Relaxed structures: CuInSe2

In CuInSe2, one Se atom in 16 was replaced by Br or Sb. All runs used one cell of 32 atoms, in which the atoms and the lattice relaxed.

Br substituting for Se in CuInSe2 (I-42d), 1 in 16, relaxed in r2SCAN:
32
Lattice="5.8367 5.836 -0.0051 -5.8367 5.836 0.0051 -0.0103 -5.836 11.7759" pbc="T T T"
Cu 0.006 11.651 0.006
Se 1.301 4.389 1.437
Se -1.216 7.349 1.412
Se -1.3 1.441 1.455
Se -4.557 4.341 1.45
Cu -0.226 3.128 2.754
In -2.782 5.748 2.79
In 2.9 5.846 2.936
Cu 0.037 8.744 2.936
Br 1.455 1.53 4.415
Se 4.378 4.188 4.357
Se 1.455 7.465 4.415
Se -1.467 4.188 4.473
Cu -2.963 2.908 5.899
In 0.011 5.846 5.894
In -0.145 -0.088 6.044
Cu 3.137 3.128 6.076
Se 1.631 -1.495 7.384
Se 4.21 1.441 7.375
Se -1.71 1.513 7.423
Se 1.61 4.389 7.393
Cu 2.905 -0.021 8.823
In 0.005 -2.945 8.868
Cu -2.931 0.002 8.868
In -0.017 2.921 8.858
Se -1.468 -1.303 10.305
Se -4.389 1.265 10.343
Se 1.452 1.265 10.267
Se -1.468 4.566 10.305
Cu -0.005 0.002 11.743
In 2.895 2.891 11.738
In -2.919 2.921 11.752

Br substituting for Se in CuInSe2 (I-42d), 1 in 16, relaxed in PBEsol:
32
Lattice="5.7915 5.7956 -0.0073 -5.7915 5.7956 0.0073 -0.0149 -5.7956 11.6727" pbc="T T T"
Cu 0.003 11.575 0.007
Se -4.545 4.315 1.441
Se 1.261 4.351 1.428
Se -1.181 7.306 1.397
Se -1.257 1.433 1.451
Cu -0.163 3.049 2.794
In -2.758 5.716 2.767
In 2.876 5.805 2.903
Cu 0.035 8.69 2.915
Se 4.34 4.139 4.316
Br 1.442 1.592 4.375
Se -1.455 4.139 4.435
Se 1.442 7.436 4.375
Cu -2.942 2.894 5.843
In 0.009 5.805 5.848
In -0.149 -0.08 5.991
Cu 3.047 3.049 5.957
Se 1.638 -1.481 7.318
Se 4.142 1.433 7.299
Se 1.623 4.351 7.323
Se -1.725 1.511 7.362
Cu 2.881 -0.016 8.743
In -0.008 -2.921 8.781
Cu -2.913 -0.001 8.784
In -0.014 2.902 8.785
Se -1.461 -1.264 10.215
Se -4.364 1.232 10.246
Se 1.442 1.232 10.185
Se -1.461 4.559 10.215
Cu -0.009 -0.001 11.647
In -2.908 2.902 11.646
In 2.878 2.874 11.642

Sb substituting for Se in CuInSe2 (I-42d), 1 in 16, relaxed in r2SCAN:
32
Lattice="5.8033 5.8141 -0.0141 -5.8033 5.8141 0.0141 -0.028 -5.8141 11.7935" pbc="T T T"
In -2.87 8.705 0.027
Cu -0.008 11.578 0.031
Se 1.3 4.42 1.405
Se -1.242 7.226 1.44
Se -1.293 1.431 1.465
Se -4.517 4.293 1.465
Cu -0.091 3.035 2.817
In -2.953 5.837 2.926
Cu -0.024 8.699 2.939
In 2.908 5.804 2.97
Sb 1.44 1.836 4.419
Se -1.491 4.177 4.412
Se 4.372 4.177 4.426
Se 1.44 7.423 4.419
In 0.03 0.023 5.926
Cu -2.899 2.885 5.914
In -0.027 5.804 5.869
Cu 2.971 3.035 6.021
Se 1.595 -1.521 7.387
Se -1.681 1.412 7.412
Se 4.174 1.431 7.373
Se 1.581 4.42 7.433
Cu 2.889 -0.05 8.807
In -0.053 2.891 8.826
In -0.004 -2.948 8.878
Cu -2.936 0.022 8.934
Se 1.44 1.264 10.24
Se -1.475 -1.319 10.323
Se -1.475 4.514 10.323
Se -4.39 1.264 10.406
Cu -0.015 0.022 11.712
In 2.857 2.866 11.754

Sb substituting for Se in CuInSe2 (I-42d), 1 in 16, relaxed in PBEsol:
32
Lattice="5.7602 5.7679 -0.0135 -5.7602 5.7679 0.0135 -0.0268 -5.7679 11.7279" pbc="T T T"
In -2.849 8.637 0.03
Cu -0.008 11.483 0.031
Se 1.263 4.389 1.396
Se -1.21 7.165 1.437
Se -1.262 1.415 1.454
Se -4.511 4.258 1.462
Cu -0.1 3.013 2.784
In -2.932 5.79 2.915
Cu -0.026 8.625 2.925
In 2.885 5.757 2.956
Sb 1.43 1.853 4.395
Se -1.478 4.114 4.387
Se 4.338 4.114 4.403
Se 1.43 7.393 4.395
In -0.025 5.757 5.833
In 0.032 0.022 5.888
Cu -2.875 2.857 5.878
Cu 2.96 3.013 6.005
Se 1.611 -1.51 7.341
Se 4.122 1.415 7.335
Se -1.691 1.397 7.365
Se 1.597 4.389 7.393
In -0.002 -2.923 8.829
Cu 2.868 -0.053 8.759
In -0.052 2.869 8.772
Cu -2.915 0.026 8.887
Se 1.431 1.231 10.179
Se -1.463 -1.28 10.265
Se -1.463 4.502 10.265
Se -4.358 1.231 10.352
Cu -0.012 0.026 11.644
In 2.835 2.845 11.689
